Relaxed structures: Si4Sn3Ge

The amount of Ga in Si4Sn3Ge was varied, by putting it in place of one Si atom in cells of 32, 16 and 8 atoms. In each cell the atoms and the lattice relaxed.

Si4Sn3Ge (P-43m), relaxed in LDA (Quantum ESPRESSO):
{"group": "P-43m", "cell": {"a": 5.835}, "sites": [["Ge", "1b", 0.5, 0.5, 0.5], ["Si", "4e", 0.2598, 0.2598, 0.7402], ["Sn", "3d", 0, 0, 0.5]]}

Si4Sn3Ge (P-43m), relaxed in LAK (VASP):
{"group": "P-43m", "cell": {"a": 5.981}, "sites": [["Ge", "1b", 0.5, 0.5, 0.5], ["Si", "4e", 0.2598, 0.2598, 0.7402], ["Sn", "3d", 0, 0, 0.5]]}

Ga substituting for Si in Si4Sn3Ge (P-43m), 6.25% Ga, relaxed in r2SCAN (VASP):
{"group": "R3m", "cell": {"a": 16.692, "c": 10.239}, "sites": [["Ga", "3a", 0, 0, 0.9877], ["Ge", "3a", 0, 0, 0.7469], ["Ge", "9b", 0.0004, 0.5002, 0.7506], ["Si", "9b", 0.0799, 0.1598, 0.6679], ["Si", "9b", 0.1667, 0.3334, 0.3234], ["Si", "9b", 0.1742, 0.0871, 0.3364], ["Si", "18c", 0.0058, 0.2532, 0.0043], ["Sn", "9b", 0.0835, 0.1669, 0.4154], ["Sn", "9b", 0.1666, 0.0833, 0.0846], ["Sn", "18c", 0.0841, 0.4172, 0.4174]]}

Ga substituting for Si in Si4Sn3Ge (P-43m), 6.25% Ga, relaxed in PBEsol (VASP):
{"group": "R3m", "cell": {"a": 16.648, "c": 10.211}, "sites": [["Ga", "3a", 0, 0, 0.9874], ["Ge", "3a", 0, 0, 0.7469], ["Ge", "9b", 0.0005, 0.5002, 0.7505], ["Si", "9b", 0.0799, 0.1598, 0.6678], ["Si", "9b", 0.1667, 0.3335, 0.3233], ["Si", "9b", 0.1742, 0.0871, 0.3364], ["Si", "18c", 0.0057, 0.2531, 0.0045], ["Sn", "9b", 0.0835, 0.1669, 0.4153], ["Sn", "9b", 0.1664, 0.0832, 0.0846], ["Sn", "18c", 0.0842, 0.4172, 0.4175]]}

Ga substituting for Si in Si4Sn3Ge (P-43m), 6.25% Ga, relaxed in LDA (CP2K):
{"group": "R3m", "cell": {"a": 16.439, "c": 10.083}, "sites": [["Ga", "3a", 0, 0, 0.9882], ["Ge", "3a", 0, 0, 0.7474], ["Ge", "9b", 0.0005, 0.5003, 0.7506], ["Si", "9b", 0.0801, 0.1601, 0.6677], ["Si", "9b", 0.1667, 0.3334, 0.324], ["Si", "9b", 0.1738, 0.0869, 0.3362], ["Si", "18c", 0.0054, 0.2529, 0.0042], ["Sn", "9b", 0.0835, 0.1669, 0.4154], ["Sn", "9b", 0.1664, 0.0832, 0.0845], ["Sn", "18c", 0.0841, 0.4172, 0.4174]]}

Ga substituting for Si in Si4Sn3Ge (P-43m), 12.5% Ga, relaxed in r2SCAN (VASP):
{"group": "R3m", "cell": {"a": 8.336, "c": 20.602}, "sites": [["Ga", "3a", 0, 0, 0.5075], ["Ge", "3a", 0, 0, 0.1248], ["Ge", "3a", 0, 0, 0.6259], ["Si", "3a", 0, 0, 0.0048], ["Si", "9b", 0.1725, 0.3449, 0.8314], ["Si", "9b", 0.1741, 0.3483, 0.3323], ["Sn", "9b", 0.0017, 0.5008, 0.124], ["Sn", "9b", 0.167, 0.334, 0.958]]}

Ga substituting for Si in Si4Sn3Ge (P-43m), 12.5% Ga, relaxed in PBEsol (VASP):
{"group": "R3m", "cell": {"a": 8.311, "c": 20.549}, "sites": [["Ga", "3a", 0, 0, 0.5078], ["Ge", "3a", 0, 0, 0.1248], ["Ge", "3a", 0, 0, 0.6261], ["Si", "3a", 0, 0, 0.0048], ["Si", "9b", 0.1724, 0.3448, 0.8313], ["Si", "9b", 0.1741, 0.3481, 0.3324], ["Sn", "9b", 0.0023, 0.5012, 0.124], ["Sn", "9b", 0.167, 0.334, 0.9578]]}

Ga substituting for Si in Si4Sn3Ge (P-43m), 12.5% Ga, relaxed in LDA (CP2K):
{"group": "R3m", "cell": {"a": 8.21, "c": 20.286}, "sites": [["Ga", "3a", 0, 0, 0.5073], ["Ge", "3a", 0, 0, 0.1248], ["Ge", "3a", 0, 0, 0.6258], ["Si", "3a", 0, 0, 0.0045], ["Si", "9b", 0.172, 0.344, 0.8315], ["Si", "9b", 0.1737, 0.3475, 0.3324], ["Sn", "9b", 0.0021, 0.5011, 0.124], ["Sn", "9b", 0.167, 0.334, 0.9579]]}

Ga substituting for Si in Si4Sn3Ge (P-43m), 25% Ga, relaxed in r2SCAN (VASP):
{"group": "R3m", "cell": {"a": 8.322, "c": 10.417}, "sites": [["Ga", "3a", 0, 0, 0.9839], ["Ge", "3a", 0, 0, 0.7483], ["Si", "9b", 0.1738, 0.3476, 0.3358], ["Sn", "9b", 0.0003, 0.5002, 0.7535]]}

Ga substituting for Si in Si4Sn3Ge (P-43m), 25% Ga, relaxed in PBEsol (VASP):
{"group": "R3m", "cell": {"a": 8.295, "c": 10.389}, "sites": [["Ga", "3a", 0, 0, 0.9833], ["Ge", "3a", 0, 0, 0.7478], ["Si", "9b", 0.1736, 0.3471, 0.336], ["Sn", "9b", 0.0011, 0.5005, 0.7537]]}

Ga substituting for Si in Si4Sn3Ge (P-43m), 25% Ga, relaxed in LDA (Quantum ESPRESSO):
{"group": "R3m", "cell": {"a": 8.225, "c": 10.29}, "sites": [["Ga", "3a", 0, 0, 0.984], ["Ge", "3a", 0, 0, 0.7485], ["Si", "9b", 0.1737, 0.3473, 0.3359], ["Sn", "9b", 0.0013, 0.5007, 0.7533]]}

Ga substituting for Si in Si4Sn3Ge (P-43m), 25% Ga, relaxed in LAK (VASP):
{"group": "R3m", "cell": {"a": 8.465, "c": 10.59}, "sites": [["Ga", "3a", 0, 0, 0.984], ["Ge", "3a", 0, 0, 0.747], ["Si", "9b", 0.174, 0.3479, 0.336], ["Sn", "9b", 0.1673, 0.3345, 0.087]]}
